Relaxed structures: CdGeN2

Films of CdGeN2 with (11-20) faces were cut to different thicknesses. Each has the bulk's composition, and bare surfaces. Indices refer to the conventional cell of the ordered crystal (R3m). The in-plane lattice was held at the bulk's, and all atoms relaxed.

The (11-20) surface of CdGeN2 (R3m), 5.0 Å film, relaxed in PBE (Quantum ESPRESSO):
12
Lattice="6.1173 0.003 0 -1.8319 5.4966 0 0 0 16.3424" pbc="T T F"
N 0.919 5.417 6.165
Cd 3.231 1.999 6.519
N -0.866 2.892 6.663
Ge -0.594 4.702 6.706
N 0.087 0.158 8.171
Ge 0.121 2.162 8.171
N 1.874 2.685 8.171
Cd 2.198 4.837 8.171
Ge -0.594 4.702 9.636
N -0.866 2.892 9.679
Cd 3.231 1.999 9.824
N 0.919 5.417 10.177

The (11-20) surface of CdGeN2 (R3m), 6.7 Å film, relaxed in PBE (Quantum ESPRESSO):
16
Lattice="6.1173 0.003 0 -1.8319 5.4966 0 0 0 18.0136" pbc="T T F"
N 0.91 5.365 6.08
Cd 3.226 1.931 6.521
N -0.935 2.933 6.847
Ge -0.576 4.741 6.799
Cd 2.219 4.837 8.026
N 0.123 0.135 8.12
Ge 0.176 2.135 8.119
N 1.907 2.665 8.154
N -0.793 2.884 9.894
Ge -0.74 4.884 9.895
N 0.991 5.414 9.86
Cd 3.135 2.088 9.988
N -0.019 0.185 11.166
Ge 0.339 1.992 11.215
Cd 2.31 4.679 11.493
N 1.826 2.617 11.933

The (11-20) surface of CdGeN2 (R3m), 8.4 Å film, relaxed in PBE (Quantum ESPRESSO):
20
Lattice="6.1173 0.003 0 -1.8319 5.4966 0 0 0 19.6848" pbc="T T F"
N 0.87 5.352 6.048
Cd 3.227 1.911 6.456
Ge -0.583 4.703 6.801
N -0.947 2.909 6.863
N 1.91 2.67 8.044
Cd 2.21 4.834 8.023
N 0.134 0.128 8.219
Ge 0.177 2.157 8.181
Cd 3.137 2.145 9.842
N -0.717 2.827 9.842
Ge -0.715 4.881 9.842
N 1.008 5.424 9.842
N 0.134 0.128 11.466
Ge 0.177 2.157 11.504
N 1.91 2.67 11.641
Cd 2.21 4.834 11.662
N -0.947 2.909 12.822
Ge -0.583 4.703 12.884
Cd 3.227 1.911 13.229
N 0.87 5.352 13.637

The (11-20) surface of CdGeN2 (R3m), 10.0 Å film, relaxed in PBE (Quantum ESPRESSO):
24
Lattice="6.1173 0.003 0 -1.8319 5.4966 0 0 0 21.356" pbc="T T F"
N 0.839 5.331 6.014
Cd 3.206 1.882 6.456
Ge -0.591 4.704 6.832
N 5.13 2.916 6.941
N 1.897 2.662 8.045
Cd 2.236 4.814 7.95
N 0.132 0.126 8.231
Ge 0.173 2.142 8.201
N 1.027 5.423 9.732
Cd 3.141 2.135 9.83
N -0.724 2.835 9.919
Ge -0.688 4.896 9.874
N 0.192 0.087 11.437
Ge 0.228 2.148 11.482
Cd 2.225 4.883 11.526
N 1.943 2.675 11.624
N -0.784 2.874 13.125
Ge -0.743 4.89 13.155
N 0.981 5.41 13.311
Cd 3.152 2.066 13.406
N 6.046 0.167 14.415
Ge 0.324 1.956 14.524
Cd 2.29 4.631 14.9
N 1.755 2.583 15.342
